Relaxed structures: Ti6O

In Ti6O, one Ti atom in 24 was replaced by Pb or Bi. All runs used one cell of 28 atoms, in which the atoms and the lattice relaxed.

Ti6O (C2/m), relaxed in r2SCAN+rVV10:
{"group": "C2/m", "cell": {"a": 5.09, "b": 8.815, "c": 4.716, "beta": 90.01}, "sites": [["O", "2a", 0, 0, 0], ["Ti", "4i", 0.1692, 0.5, 0.7398], ["Ti", "8j", 0.1654, 0.1654, 0.7398]]}

Pb substituting for Ti in Ti6O (C2/m), 1 in 24, relaxed in r2SCAN:
28
Lattice="5.2408 -0.0261 4.7991 -2.5838 4.381 4.7362 -7.7577 -4.3577 4.7117" pbc="T T T"
Ti -4.421 -1.473 3.533
Ti -1.773 -0.064 3.537
Ti 3.508 -0.042 3.535
Ti 0.86 1.416 3.539
Ti -1.735 2.965 3.49
O -0.221 0.01 4.635
O 5.225 -0.029 4.806
Ti -3.469 -0.011 5.95
Ti -3.388 -2.906 5.974
Ti -5.993 -1.442 5.991
Ti -0.8 -1.42 6.02
Pb 1.98 -0.009 6.016
Ti -0.802 1.454 6.002
Ti -3.308 2.872 5.982
Ti -4.272 -1.44 8.249
Ti -4.306 1.425 8.238
Ti -1.711 -2.923 8.27
Ti -6.859 -0.012 8.254
Ti -1.691 0.019 8.288
Ti 0.854 1.4 8.284
Ti -1.728 2.921 8.297
O -5.118 0.007 9.494
O 0.034 -0.017 9.534
Ti -5.928 -1.417 10.713
Ti -8.575 0.012 10.664
Ti -3.382 0.066 10.72
Ti -0.724 1.452 10.748
Ti -3.253 -2.891 10.771

Pb substituting for Ti in Ti6O (C2/m), 1 in 24, relaxed in PBEsol:
28
Lattice="5.1887 -0.0178 4.7637 -2.5529 4.3387 4.703 -7.6847 -4.3224 4.674" pbc="T T T"
O -0.005 -0.002 0.006
Ti -4.38 -1.461 3.506
Ti -1.77 -0.05 3.507
Ti 3.481 -0.029 3.512
Ti 0.85 1.413 3.519
Ti -1.71 2.932 3.468
O -0.218 0.007 4.594
Ti -3.361 -2.878 5.925
Ti -5.934 -1.439 5.945
Ti -3.43 -0.014 5.906
Ti -3.275 2.84 5.929
Ti -0.797 -1.409 5.968
Pb 1.953 -0.006 5.96
Ti -0.791 1.442 5.955
Ti -1.688 -2.887 8.211
Ti -4.224 -1.432 8.192
Ti -6.792 -0.012 8.198
Ti -1.679 0.022 8.234
Ti -4.258 1.416 8.184
Ti 0.846 1.405 8.232
Ti -1.708 2.893 8.236
O -5.066 0.004 9.424
O 0.035 -0.011 9.465
Ti -5.872 -1.41 10.631
Ti -8.483 0.001 10.582
Ti -3.345 0.062 10.639
Ti -3.221 -2.862 10.68
Ti -0.725 1.437 10.672

Pb substituting for Ti in Ti6O (C2/m), 1 in 24, relaxed in r2SCAN+rVV10:
28
Lattice="5.2254 -0.0174 4.7862 -2.572 4.37 4.7268 -7.7412 -4.3534 4.6981" pbc="T T T"
Ti -4.407 -1.47 3.52
Ti -1.77 -0.048 3.526
Ti 3.496 -0.032 3.527
Ti 0.861 1.42 3.533
Ti -1.726 2.958 3.482
O -0.219 0.01 4.623
O 5.21 -0.019 4.794
Ti -3.458 -0.015 5.935
Ti -3.385 -2.903 5.96
Ti -5.979 -1.446 5.974
Ti -0.802 -1.417 6.002
Pb 1.971 -0.009 5.997
Ti -0.796 1.452 5.988
Ti -3.298 2.862 5.967
Ti -1.708 -2.91 8.25
Ti -4.261 -1.436 8.227
Ti -6.842 -0.011 8.234
Ti -4.295 1.426 8.221
Ti -1.689 0.025 8.267
Ti 0.854 1.407 8.265
Ti -1.72 2.918 8.276
O -5.106 0.005 9.47
O 0.034 -0.012 9.509
Ti -8.552 0.002 10.638
Ti -3.252 -2.885 10.743
Ti -5.911 -1.423 10.685
Ti -3.372 0.063 10.693
Ti -0.726 1.451 10.723

Bi substituting for Ti in Ti6O (C2/m), 1 in 24, relaxed in r2SCAN:
28
Lattice="5.2609 -0.0766 4.8012 -2.619 4.3782 4.7201 -7.7534 -4.3188 4.7222" pbc="T T T"
Ti 3.52 -0.108 3.539
Ti 0.852 1.378 3.523
Ti -1.762 2.956 3.478
Ti -4.443 -1.485 3.564
Ti -1.787 -0.143 3.55
O -0.234 0.011 4.634
O 5.249 -0.08 4.803
Ti -3.368 -2.882 5.967
Ti -6.003 -1.404 6.004
Ti -0.788 -1.42 6.033
Ti -3.482 0.011 5.952
Bi 2.001 -0.026 6.024
Ti -0.83 1.461 5.986
Ti -3.319 2.883 5.972
Ti -4.321 1.411 8.22
Ti -1.706 -2.94 8.27
Ti -4.277 -1.448 8.259
Ti -6.874 -0.014 8.254
Ti -1.69 -0.015 8.291
Ti 0.856 1.344 8.271
Ti -1.764 2.884 8.302
O -5.125 0.01 9.489
O 0.039 -0.049 9.538
Ti -8.594 0.066 10.642
Ti -5.946 -1.39 10.712
Ti -3.388 0.083 10.711
Ti -0.707 1.444 10.733
Ti -3.222 -2.884 10.767

Bi substituting for Ti in Ti6O (C2/m), 1 in 24, relaxed in PBEsol:
28
Lattice="5.2074 -0.0673 4.7643 -2.5854 4.3336 4.6838 -7.6804 -4.2887 4.6842" pbc="T T T"
Ti -4.398 -1.471 3.53
Ti -1.783 -0.128 3.516
Ti 3.497 -0.09 3.515
Ti 0.84 1.373 3.5
Ti -1.734 2.917 3.455
O -0.23 0.002 4.591
O -2.583 4.331 4.685
Ti -3.343 -2.856 5.918
Ti -3.44 0.005 5.908
Ti -0.819 1.445 5.936
Ti -3.287 2.852 5.919
Ti -5.939 -1.406 5.958
Ti -0.786 -1.413 5.978
Bi 1.97 -0.018 5.964
Ti -1.68 -2.91 8.208
Ti -4.227 -1.446 8.202
Ti -6.805 -0.019 8.194
Ti -1.679 -0.016 8.237
Ti -4.271 1.396 8.162
Ti 0.845 1.35 8.218
Ti -1.736 2.849 8.236
O -5.074 0.002 9.416
O 0.041 -0.046 9.467
Ti -5.894 -1.388 10.627
Ti -8.499 0.045 10.559
Ti -3.352 0.071 10.628
Ti -3.193 -2.861 10.671
Ti -0.709 1.426 10.655

Bi substituting for Ti in Ti6O (C2/m), 1 in 24, relaxed in r2SCAN+rVV10:
28
Lattice="5.2448 -0.0727 4.7885 -2.6094 4.3664 4.7091 -7.7333 -4.311 4.7102" pbc="T T T"
Ti -1.784 -0.135 3.538
Ti 3.508 -0.104 3.531
Ti 0.852 1.378 3.516
Ti -1.755 2.946 3.471
Ti -4.428 -1.482 3.553
O -0.233 0.011 4.622
O 5.234 -0.075 4.791
Ti -3.47 0.009 5.938
Ti -3.362 -2.876 5.954
Ti -5.987 -1.404 5.988
Ti -0.788 -1.418 6.016
Bi 1.991 -0.027 6.005
Ti -0.824 1.459 5.971
Ti -3.31 2.873 5.956
Ti -4.265 -1.446 8.238
Ti -6.856 -0.014 8.234
Ti -4.31 1.409 8.201
Ti -1.702 -2.93 8.25
Ti -1.687 -0.013 8.27
Ti 0.857 1.346 8.252
Ti -1.757 2.877 8.28
O -5.112 0.008 9.466
O 0.039 -0.046 9.513
Ti -8.568 0.062 10.616
Ti -3.22 -2.878 10.74
Ti -5.929 -1.393 10.685
Ti -3.378 0.08 10.684
Ti -0.708 1.442 10.707
